Relaxed structures: Cu2FeSnS4

One point defect at a time was put into Cu2FeSnS4: Fe vacancy; Sn interstitial. The perfect cell has 32 atoms. Its lattice was held, and the atoms relaxed.

Cu2FeSnS4 (P-42m), spin-polarized, relaxed in PBEsol (VASP):
{"group": "P-42m", "cell": {"a": 5.379, "c": 5.275}, "sites": [["Cu", "2e", 0, 0.5, 0], ["Fe", "1b", 0.5, 0.5, 0.5], ["S", "4n", 0.2667, 0.2667, 0.2347], ["Sn", "1c", 0, 0, 0.5]]}

A neutral Fe vacancy in Cu2FeSnS4 (P-42m), 32-atom cell, spin-polarized, relaxed in PBEsol (VASP):
{"group": "P-4m2", "cell": {"a": 7.606, "c": 10.549}, "sites": [["Cu", "8l", 0.2485, 0.2545, 0.7537], ["Fe", "1a", 0, 0, 0], ["Fe", "1c", 0.5, 0.5, 0.5], ["Fe", "1d", 0, 0, 0.5], ["S", "4j", 0, 0.2273, 0.6333], ["S", "4j", 0, 0.2384, 0.13], ["S", "4k", 0.2656, 0.5, 0.3668], ["S", "4k", 0.2706, 0.5, 0.87], ["Sn", "2g", 0, 0.5, 0.5033], ["Sn", "2g", 0, 0.5, 0.9863]]}

A neutral Sn interstitial in Cu2FeSnS4 (P-42m), 32-atom cell, spin-polarized, relaxed in PBEsol (VASP):
33
Lattice="-5.3786 5.3786 0 -5.3786 -5.3786 0 0 0 10.5491" pbc="T T T"
Cu -8.065 -0.084 0.078
Cu -5.341 2.499 0.164
Sn -1.932 1.187 0.603
S -3.42 -1.085 1.287
S -3.869 3.785 1.311
S -6.826 1.321 1.369
S -5.941 -2.411 1.916
Sn -0.128 -0.062 2.484
Fe -8.099 2.651 2.689
Fe -7.925 -2.582 2.791
Sn -5.337 -0.097 2.793
S -4.071 -4.033 3.996
S -3.831 1.497 4.063
S -6.766 3.86 4.076
S -6.934 -1.353 4.38
Cu -2.66 -0.052 5.241
Cu -5.428 -2.769 5.308
Cu -5.312 2.655 5.314
Cu -8.284 0.077 5.406
S -6.975 1.577 6.443
S -3.972 -1.465 6.468
S -1.452 1.347 6.575
S -3.964 3.899 6.631
Sn -5.616 -0.051 7.649
Fe -2.788 -2.656 7.936
Fe -2.715 2.575 7.966
Sn -5.371 5.365 7.996
S -4.187 1.301 9.139
S -6.831 -1.45 9.267
S -6.658 3.69 9.268
S -9.264 1.404 9.39
Cu -3.197 -0.664 9.61
Cu -5.011 -2.307 10.417
